Relaxed structures: YInO3

Biaxial strain was applied to YInO3 in the (001) plane. Positive strain is tensile. The atoms and the rest of the lattice relaxed, so that the only stress is the imposed one.

YInO3 (Pnma), -1.5% biaxial strain in the (001) plane, relaxed in HSE06:
{"group": "Pnma", "cell": {"a": 5.693, "b": 8.023, "c": 5.546}, "sites": [["In", "4a", 0, 0, 0], ["O", "4c", 0.0694, 0.75, 0.1433], ["O", "8d", 0.1911, 0.574, 0.6892], ["Y", "4c", 0.0618, 0.25, 0.4794]]}

YInO3 (Pnma), -1.5% biaxial strain in the (001) plane, relaxed in PBEsol:
{"group": "Pnma", "cell": {"a": 5.702, "b": 7.997, "c": 5.539}, "sites": [["In", "4a", 0, 0, 0], ["O", "4c", 0.0705, 0.75, 0.1461], ["O", "8d", 0.1906, 0.5747, 0.6882], ["Y", "4c", 0.0638, 0.25, 0.4787]]}

YInO3 (Pnma), -1.5% biaxial strain in the (001) plane, relaxed in r2SCAN:
{"group": "Pnma", "cell": {"a": 5.72, "b": 7.998, "c": 5.561}, "sites": [["In", "4a", 0, 0, 0], ["O", "4c", 0.0685, 0.75, 0.1429], ["O", "8d", 0.19, 0.5727, 0.6875], ["Y", "4c", 0.0627, 0.25, 0.4804]]}

YInO3 (Pnma), -1.5% biaxial strain in the (001) plane, relaxed in r2SCAN+D3(BJ)-ATM:
{"group": "Pnma", "cell": {"a": 5.716, "b": 7.966, "c": 5.552}, "sites": [["In", "4a", 0, 0, 0], ["O", "4c", 0.0683, 0.75, 0.143], ["O", "8d", 0.1896, 0.5724, 0.687], ["Y", "4c", 0.0632, 0.25, 0.4805]]}

YInO3 (Pnma), +1.5% biaxial strain in the (001) plane, relaxed in HSE06:
{"group": "Pnma", "cell": {"a": 5.867, "b": 8.267, "c": 5.397}, "sites": [["In", "4a", 0, 0, 0], ["O", "4c", 0.0699, 0.75, 0.1438], ["O", "8d", 0.1938, 0.5774, 0.6895], ["Y", "4c", 0.0659, 0.25, 0.4727]]}

YInO3 (Pnma), +1.5% biaxial strain in the (001) plane, relaxed in PBEsol:
{"group": "Pnma", "cell": {"a": 5.876, "b": 8.24, "c": 5.384}, "sites": [["In", "4a", 0, 0, 0], ["O", "4c", 0.071, 0.75, 0.1457], ["O", "8d", 0.1927, 0.578, 0.6874], ["Y", "4c", 0.0679, 0.25, 0.4723]]}

YInO3 (Pnma), +1.5% biaxial strain in the (001) plane, relaxed in r2SCAN:
{"group": "Pnma", "cell": {"a": 5.895, "b": 8.241, "c": 5.408}, "sites": [["In", "4a", 0, 0, 0], ["O", "4c", 0.0691, 0.75, 0.1429], ["O", "8d", 0.1924, 0.5761, 0.6872], ["Y", "4c", 0.0669, 0.25, 0.4738]]}

YInO3 (Pnma), +1.5% biaxial strain in the (001) plane, relaxed in r2SCAN+D3(BJ)-ATM:
{"group": "Pnma", "cell": {"a": 5.89, "b": 8.209, "c": 5.398}, "sites": [["In", "4a", 0, 0, 0], ["O", "4c", 0.0687, 0.75, 0.1427], ["O", "8d", 0.1918, 0.5756, 0.6862], ["Y", "4c", 0.0675, 0.25, 0.4741]]}

YInO3 (Pnma), +3% biaxial strain in the (001) plane, relaxed in HSE06:
{"group": "Pnma", "cell": {"a": 5.953, "b": 8.39, "c": 5.325}, "sites": [["In", "4a", 0, 0, 0], ["O", "4c", 0.0691, 0.75, 0.1438], ["O", "8d", 0.1945, 0.5788, 0.6897], ["Y", "4c", 0.068, 0.25, 0.4696]]}

YInO3 (Pnma), +3% biaxial strain in the (001) plane, relaxed in PBEsol:
{"group": "Pnma", "cell": {"a": 5.963, "b": 8.362, "c": 5.307}, "sites": [["In", "4a", 0, 0, 0], ["O", "4c", 0.0701, 0.75, 0.1451], ["O", "8d", 0.1932, 0.5795, 0.687], ["Y", "4c", 0.0699, 0.25, 0.4692]]}

YInO3 (Pnma), +3% biaxial strain in the (001) plane, relaxed in r2SCAN:
{"group": "Pnma", "cell": {"a": 5.982, "b": 8.363, "c": 5.333}, "sites": [["In", "4a", 0, 0, 0], ["O", "4c", 0.0682, 0.75, 0.1425], ["O", "8d", 0.193, 0.5775, 0.6869], ["Y", "4c", 0.069, 0.25, 0.4707]]}

YInO3 (Pnma), +3% biaxial strain in the (001) plane, relaxed in r2SCAN+D3(BJ)-ATM:
{"group": "Pnma", "cell": {"a": 5.977, "b": 8.33, "c": 5.322}, "sites": [["In", "4a", 0, 0, 0], ["O", "4c", 0.0679, 0.75, 0.1422], ["O", "8d", 0.1924, 0.5771, 0.6858], ["Y", "4c", 0.0696, 0.25, 0.4709]]}

YInO3 (Pnma), +3% biaxial strain in the (001) plane, other dimensions held, relaxed in HSE06:
{"group": "Pnma", "cell": {"a": 5.953, "b": 8.39, "c": 5.471}, "sites": [["In", "4a", 0, 0, 0], ["O", "4c", 0.0716, 0.75, 0.146], ["O", "8d", 0.195, 0.5787, 0.6938], ["Y", "4c", 0.0639, 0.25, 0.4721]]}

YInO3 (Pnma), +3% biaxial strain in the (001) plane, other dimensions held, relaxed in PBEsol:
{"group": "Pnma", "cell": {"a": 5.963, "b": 8.362, "c": 5.461}, "sites": [["In", "4a", 0, 0, 0], ["O", "4c", 0.073, 0.75, 0.1478], ["O", "8d", 0.194, 0.5795, 0.6918], ["Y", "4c", 0.0654, 0.25, 0.4718]]}

YInO3 (Pnma), +3% biaxial strain in the (001) plane, other dimensions held, relaxed in r2SCAN:
{"group": "Pnma", "cell": {"a": 5.982, "b": 8.363, "c": 5.484}, "sites": [["In", "4a", 0, 0, 0], ["O", "4c", 0.0708, 0.75, 0.1448], ["O", "8d", 0.1935, 0.5774, 0.6911], ["Y", "4c", 0.0647, 0.25, 0.4735]]}

YInO3 (Pnma), +3% biaxial strain in the (001) plane, other dimensions held, relaxed in r2SCAN+D3(BJ)-ATM:
{"group": "Pnma", "cell": {"a": 5.977, "b": 8.33, "c": 5.474}, "sites": [["In", "4a", 0, 0, 0], ["O", "4c", 0.0705, 0.75, 0.1444], ["O", "8d", 0.1929, 0.5769, 0.6901], ["Y", "4c", 0.0651, 0.25, 0.4738]]}
